Relaxed structures: Al3InSb2As2

One point defect at a time was put into Al3InSb2As2: In vacancy; Al vacancy (site 3 of 3); In-on-As antisite (next to 2 Al and 2 In). The perfect cell has 32 atoms. Its lattice was held, and the atoms relaxed.

A neutral In vacancy in Al3InSb2As2 (Pmm2), 32-atom cell, relaxed in PBEsol (VASP):
{"group": "Fmm2", "cell": {"a": 8.533, "b": 16.986, "c": 24.053}, "sites": [["Al", "4a", 0, 0, 0], ["Al", "4a", 0, 0, 0.5057], ["Al", "8c", 0, 0.2487, 0.0065], ["Al", "16e", 0.2461, 0.1202, 0.3713], ["Al", "16e", 0.2477, 0.1215, 0.6181], ["As", "8b", 0.25, 0.25, 0.0638], ["As", "8b", 0.25, 0.25, 0.3192], ["As", "8d", 0.2277, 0, 0.8128], ["As", "8d", 0.2433, 0, 0.0586], ["In", "4a", 0, 0, 0.2596], ["In", "8c", 0, 0.235, 0.7547], ["Sb", "8c", 0, 0.0911, 0.6849], ["Sb", "8c", 0, 0.1253, 0.4405], ["Sb", "8c", 0, 0.1275, 0.9368], ["Sb", "8c", 0, 0.1305, 0.1833]]}

A neutral Al vacancy (site 3 of 3) in Al3InSb2As2 (Pmm2), 32-atom cell, spin-polarized, relaxed in PBEsol (VASP):
{"group": "Fmm2", "cell": {"a": 8.533, "b": 16.986, "c": 24.053}, "sites": [["Al", "4a", 0, 0, 0.252], ["Al", "4a", 0, 0, 0.4947], ["Al", "4a", 0, 0, 0.75], ["Al", "8c", 0, 0.2482, 0.4906], ["Al", "8c", 0, 0.2495, 0.7486], ["Al", "16e", 0.2429, 0.1252, 0.8833], ["As", "8c", 0, 0.1228, 0.4357], ["As", "8c", 0, 0.1228, 0.6921], ["As", "8c", 0, 0.1234, 0.9422], ["As", "8c", 0, 0.1235, 0.1944], ["In", "16e", 0.2471, 0.1169, 0.1274], ["Sb", "8b", 0.25, 0.25, 0.0566], ["Sb", "8b", 0.25, 0.25, 0.3151], ["Sb", "8d", 0.2039, 0, 0.0425], ["Sb", "8d", 0.2477, 0, 0.8168]]}

A neutral In-on-As antisite (next to 2 Al and 2 In) in Al3InSb2As2 (Pmm2), 32-atom cell, relaxed in PBEsol (VASP):
{"group": "Fmm2", "cell": {"a": 8.533, "b": 16.986, "c": 24.053}, "sites": [["Al", "8b", 0.25, 0.25, 0.2567], ["Al", "8c", 0, 0.123, 0.6264], ["Al", "8c", 0, 0.1233, 0.8651], ["Al", "8c", 0, 0.1258, 0.3661], ["Al", "8c", 0, 0.1401, 0.1231], ["Al", "8d", 0.2456, 0, 0.2536], ["As", "4a", 0, 0, 0.3111], ["As", "4a", 0, 0, 0.5718], ["As", "4a", 0, 0, 0.8076], ["As", "8c", 0, 0.2402, 0.5666], ["As", "8c", 0, 0.2495, 0.8111], ["In", "4a", 0, 0, 0.0777], ["In", "8b", 0.25, 0.25, 0.0028], ["In", "8d", 0.241, 0, 0.5043], ["Sb", "16e", 0.2472, 0.1269, 0.1898], ["Sb", "16e", 0.2493, 0.1241, 0.9301]]}
